Relaxed structures: AgPtB

A uniaxial stress strained AgPtB along [11-20]. Positive strain is tensile. Indices refer to the conventional cell of the ordered crystal (P-3m1). The atoms and the rest of the lattice relaxed, so that the only stress is the imposed one.

AgPtB (P-3m1), relaxed in r2SCAN:
{"group": "P-3m1", "cell": {"a": 2.971, "c": 21.028}, "sites": [["Ag", "2d", "1/3", "2/3", 0.5578], ["Ag", "2d", "1/3", "2/3", 0.7022], ["B", "2d", "1/3", "2/3", 0.3699], ["B", "2d", "1/3", "2/3", 0.8796], ["Pt", "2d", "1/3", "2/3", 0.0565], ["Pt", "2d", "1/3", "2/3", 0.1861]]}

AgPtB (P-3m1), relaxed in PBEsol:
{"group": "P-3m1", "cell": {"a": 2.934, "c": 20.992}, "sites": [["Ag", "2d", "1/3", "2/3", 0.5575], ["Ag", "2d", "1/3", "2/3", 0.7013], ["B", "2d", "1/3", "2/3", 0.3706], ["B", "2d", "1/3", "2/3", 0.8787], ["Pt", "2d", "1/3", "2/3", 0.0562], ["Pt", "2d", "1/3", "2/3", 0.1872]]}

AgPtB (P-3m1), -1% uniaxial strain along [11-20], relaxed in r2SCAN:
{"group": "C2/m", "cell": {"a": 5.165, "b": 2.942, "c": 21.359, "beta": 93.44}, "sites": [["Ag", "4i", 0.1783, 0.5, 0.5571], ["Ag", "4i", 0.2139, 0.5, 0.7006], ["B", "4i", 0.1356, 0.5, 0.3711], ["B", "4i", 0.2398, 0, 0.1247], ["Pt", "4i", 0.0493, 0.5, 0.0612], ["Pt", "4i", 0.0897, 0.5, 0.1889]]}

AgPtB (P-3m1), -1% uniaxial strain along [11-20], relaxed in PBEsol:
{"group": "C2/m", "cell": {"a": 5.124, "b": 2.905, "c": 21.023, "beta": 90.5}, "sites": [["Ag", "4i", 0.1656, 0.5, 0.5575], ["Ag", "4i", 0.1704, 0.5, 0.7013], ["B", "4i", 0.163, 0.5, 0.3706], ["B", "4i", 0.1797, 0.5, 0.8785], ["Pt", "4i", 0.1438, 0.5, 0.0565], ["Pt", "4i", 0.1554, 0.5, 0.1873]]}

AgPtB (P-3m1), -2% uniaxial strain along [11-20], relaxed in r2SCAN:
{"group": "C2/m", "cell": {"a": 5.198, "b": 2.912, "c": 21.377, "beta": 93.12}, "sites": [["Ag", "4i", 0.1744, 0.5, 0.5572], ["Ag", "4i", 0.2062, 0.5, 0.7008], ["B", "4i", 0.1395, 0.5, 0.3709], ["B", "4i", 0.2494, 0.5, 0.8757], ["Pt", "4i", 0.0575, 0.5, 0.0608], ["Pt", "4i", 0.0973, 0.5, 0.1886]]}

AgPtB (P-3m1), -2% uniaxial strain along [11-20], relaxed in PBEsol:
{"group": "C2/m", "cell": {"a": 5.149, "b": 2.875, "c": 21.096, "beta": 90.02}, "sites": [["Ag", "4i", 0.1604, 0.5, 0.2985], ["Ag", "4i", 0.1611, 0.5, 0.4426], ["B", "4i", 0.1627, 0.5, 0.1212], ["B", "4i", 0.1685, 0.5, 0.6295], ["Pt", "4i", 0.1638, 0.5, 0.9438], ["Pt", "4i", 0.1655, 0.5, 0.813]]}

AgPtB (P-3m1), -3% uniaxial strain along [11-20], relaxed in r2SCAN:
{"group": "C2/m", "cell": {"a": 5.238, "b": 2.882, "c": 21.204, "beta": 90.21}, "sites": [["Ag", "4i", 0.156, 0.5, 0.2973], ["Ag", "4i", 0.1587, 0.5, 0.4424], ["B", "4i", 0.1563, 0.5, 0.1205], ["B", "4i", 0.1703, 0.5, 0.6304], ["Pt", "4i", 0.1685, 0.5, 0.8142], ["Pt", "4i", 0.1697, 0.5, 0.9437]]}

AgPtB (P-3m1), -3% uniaxial strain along [11-20], relaxed in PBEsol:
{"group": "C2/m", "cell": {"a": 5.172, "b": 2.846, "c": 21.17, "beta": 90.15}, "sites": [["Ag", "4i", 0.1561, 0.5, 0.2983], ["Ag", "4i", 0.1585, 0.5, 0.4426], ["B", "4i", 0.1573, 0.5, 0.1211], ["B", "4i", 0.1701, 0.5, 0.6296], ["Pt", "4i", 0.1675, 0.5, 0.8131], ["Pt", "4i", 0.1682, 0.5, 0.9439]]}

AgPtB (P-3m1), -3% uniaxial strain along [11-20], other dimensions held, relaxed in r2SCAN:
{"group": "C2/m", "cell": {"a": 5.147, "b": 2.882, "c": 21.025, "beta": 90.0}, "sites": [["Ag", "4i", 0.1635, 0.5, 0.4432], ["Ag", "4i", 0.1645, 0.5, 0.2981], ["B", "4i", 0.1654, 0.5, 0.6296], ["B", "4i", 0.1726, 0.5, 0.121], ["Pt", "4i", 0.1517, 0.5, 0.9437], ["Pt", "4i", 0.1583, 0.5, 0.8131]]}

AgPtB (P-3m1), -3% uniaxial strain along [11-20], other dimensions held, relaxed in PBEsol:
{"group": "C2/m", "cell": {"a": 5.082, "b": 2.846, "c": 20.992, "beta": 90.0}, "sites": [["Ag", "4i", 0.1616, 0.5, 0.299], ["Ag", "4i", 0.1618, 0.5, 0.4434], ["B", "4i", 0.1651, 0.5, 0.1217], ["B", "4i", 0.1676, 0.5, 0.6289], ["Pt", "4i", 0.1615, 0.5, 0.9439], ["Pt", "4i", 0.1635, 0.5, 0.812]]}
